Relaxed structures: CsGaO2

In CsGaO2 at 5 GPa, every Cs atom was replaced by K, Rb or Tl. Each began in the structure of CsGaO2, and the atoms and the lattice relaxed at 5 GPa within its symmetry.

CsGaO2 (Fd-3m), at 5 GPa, relaxed in WC (GPAW):
{"group": "Fd-3m", "origin": 2, "cell": {"a": 8.415}, "sites": [["Cs", "8b", 0.125, 0.125, 0.625], ["Ga", "8a", 0.125, 0.125, 0.125], ["O", "16c", 0, 0, 0]]}

CsGaO2 (Fd-3m), at 5 GPa, relaxed in LDA (CP2K):
{"group": "Fd-3m", "origin": 2, "cell": {"a": 8.219}, "sites": [["Cs", "8b", 0.125, 0.125, 0.625], ["Ga", "8a", 0.125, 0.125, 0.125], ["O", "16c", 0, 0, 0]]}

KGaO2 (Fd-3m), at 5 GPa, relaxed in r2SCAN (VASP):
{"group": "Fd-3m", "origin": 2, "cell": {"a": 8.197}, "sites": [["Ga", "8a", 0.125, 0.125, 0.125], ["K", "8b", 0.125, 0.125, 0.625], ["O", "16c", 0, 0, 0]]}

KGaO2 (Fd-3m), at 5 GPa, relaxed in PBEsol (VASP):
{"group": "Fd-3m", "origin": 2, "cell": {"a": 8.182}, "sites": [["Ga", "8a", 0.125, 0.125, 0.125], ["K", "8b", 0.125, 0.125, 0.625], ["O", "16c", 0, 0, 0]]}

KGaO2 (Fd-3m), at 5 GPa, relaxed in WC (GPAW):
{"group": "Fd-3m", "origin": 2, "cell": {"a": 8.366}, "sites": [["Ga", "8a", 0.125, 0.125, 0.125], ["K", "8b", 0.125, 0.125, 0.625], ["O", "16c", 0, 0, 0]]}

KGaO2 (Fd-3m), at 5 GPa, relaxed in LDA (CP2K):
{"group": "Fd-3m", "origin": 2, "cell": {"a": 8.14}, "sites": [["Ga", "8a", 0.125, 0.125, 0.125], ["K", "8b", 0.125, 0.125, 0.625], ["O", "16c", 0, 0, 0]]}

RbGaO2 (Fd-3m), at 5 GPa, relaxed in r2SCAN (VASP):
{"group": "Fd-3m", "origin": 2, "cell": {"a": 8.226}, "sites": [["Ga", "8a", 0.125, 0.125, 0.125], ["O", "16c", 0, 0, 0], ["Rb", "8b", 0.125, 0.125, 0.625]]}

RbGaO2 (Fd-3m), at 5 GPa, relaxed in PBEsol (VASP):
{"group": "Fd-3m", "origin": 2, "cell": {"a": 8.206}, "sites": [["Ga", "8a", 0.125, 0.125, 0.125], ["O", "16c", 0, 0, 0], ["Rb", "8b", 0.125, 0.125, 0.625]]}

RbGaO2 (Fd-3m), at 5 GPa, relaxed in WC (GPAW):
{"group": "Fd-3m", "origin": 2, "cell": {"a": 8.382}, "sites": [["Ga", "8a", 0.125, 0.125, 0.125], ["O", "16c", 0, 0, 0], ["Rb", "8b", 0.125, 0.125, 0.625]]}

RbGaO2 (Fd-3m), at 5 GPa, relaxed in LDA (CP2K):
{"group": "Fd-3m", "origin": 2, "cell": {"a": 8.162}, "sites": [["Ga", "8a", 0.125, 0.125, 0.125], ["O", "16c", 0, 0, 0], ["Rb", "8b", 0.125, 0.125, 0.625]]}

TlGaO2 (Fd-3m), at 5 GPa, relaxed in r2SCAN (VASP):
{"group": "Fd-3m", "origin": 2, "cell": {"a": 8.192}, "sites": [["Ga", "8a", 0.125, 0.125, 0.125], ["O", "16c", 0, 0, 0], ["Tl", "8b", 0.125, 0.125, 0.625]]}

TlGaO2 (Fd-3m), at 5 GPa, relaxed in PBEsol (VASP):
{"group": "Fd-3m", "origin": 2, "cell": {"a": 8.16}, "sites": [["Ga", "8a", 0.125, 0.125, 0.125], ["O", "16c", 0, 0, 0], ["Tl", "8b", 0.125, 0.125, 0.625]]}

TlGaO2 (Fd-3m), at 5 GPa, relaxed in WC (GPAW):
{"group": "Fd-3m", "origin": 2, "cell": {"a": 8.334}, "sites": [["Ga", "8a", 0.125, 0.125, 0.125], ["O", "16c", 0, 0, 0], ["Tl", "8b", 0.125, 0.125, 0.625]]}

TlGaO2 (Fd-3m), at 5 GPa, relaxed in LDA (CP2K):
{"group": "Fd-3m", "origin": 2, "cell": {"a": 8.123}, "sites": [["Ga", "8a", 0.125, 0.125, 0.125], ["O", "16c", 0, 0, 0], ["Tl", "8b", 0.125, 0.125, 0.625]]}
